Relaxed structures: AlBN2

Biaxial strain was applied to AlBN2 in the (0001) plane. Positive strain is tensile. Indices refer to the conventional cell of the ordered crystal (P3m1). The atoms and the rest of the lattice relaxed, so that the only stress is the imposed one.

AlBN2 (P3m1), relaxed in PBEsol (VASP):
{"group": "P3m1", "cell": {"a": 2.842, "c": 9.355}, "sites": [["Al", "1a", 0, 0, 0.9854], ["Al", "1b", "1/3", "2/3", 0.2639], ["B", "1a", 0, 0, 0.5219], ["B", "1b", "1/3", "2/3", 0.7445], ["N", "1a", 0, 0, 0.1837], ["N", "1a", 0, 0, 0.6875], ["N", "1b", "1/3", "2/3", 0.4663], ["N", "1b", "1/3", "2/3", 0.9068]]}

AlBN2 (P3m1), -1% biaxial strain in the (0001) plane, relaxed in PBEsol (VASP):
{"group": "P3m1", "cell": {"a": 2.813, "c": 9.383}, "sites": [["Al", "1a", 0, 0, 0.9859], ["Al", "1b", "1/3", "2/3", 0.2647], ["B", "1a", 0, 0, 0.522], ["B", "1b", "1/3", "2/3", 0.7442], ["N", "1a", 0, 0, 0.1833], ["N", "1a", 0, 0, 0.6873], ["N", "1b", "1/3", "2/3", 0.4664], ["N", "1b", "1/3", "2/3", 0.906]]}

AlBN2 (P3m1), -2% biaxial strain in the (0001) plane, relaxed in PBEsol (VASP):
{"group": "P3m1", "cell": {"a": 2.785, "c": 9.41}, "sites": [["Al", "1a", 0, 0, 0.9865], ["Al", "1b", "1/3", "2/3", 0.2655], ["B", "1a", 0, 0, 0.5222], ["B", "1b", "1/3", "2/3", 0.7439], ["N", "1a", 0, 0, 0.1829], ["N", "1a", 0, 0, 0.6871], ["N", "1b", "1/3", "2/3", 0.4666], ["N", "1b", "1/3", "2/3", 0.9053]]}

AlBN2 (P3m1), -3% biaxial strain in the (0001) plane, relaxed in PBEsol (VASP):
{"group": "P3m1", "cell": {"a": 2.756, "c": 9.438}, "sites": [["Al", "1a", 0, 0, 0.9871], ["Al", "1b", "1/3", "2/3", 0.2663], ["B", "1a", 0, 0, 0.5224], ["B", "1b", "1/3", "2/3", 0.7437], ["N", "1a", 0, 0, 0.1825], ["N", "1a", 0, 0, 0.6868], ["N", "1b", "1/3", "2/3", 0.4668], ["N", "1b", "1/3", "2/3", 0.9045]]}

AlBN2 (P3m1), -3% biaxial strain in the (0001) plane, other dimensions held, relaxed in PBEsol (VASP):
{"group": "P3m1", "cell": {"a": 2.756, "c": 9.355}, "sites": [["Al", "1a", 0, 0, 0.987], ["Al", "1b", "1/3", "2/3", 0.2662], ["B", "1a", 0, 0, 0.522], ["B", "1b", "1/3", "2/3", 0.7436], ["N", "1a", 0, 0, 0.1828], ["N", "1a", 0, 0, 0.6869], ["N", "1b", "1/3", "2/3", 0.4667], ["N", "1b", "1/3", "2/3", 0.9049]]}
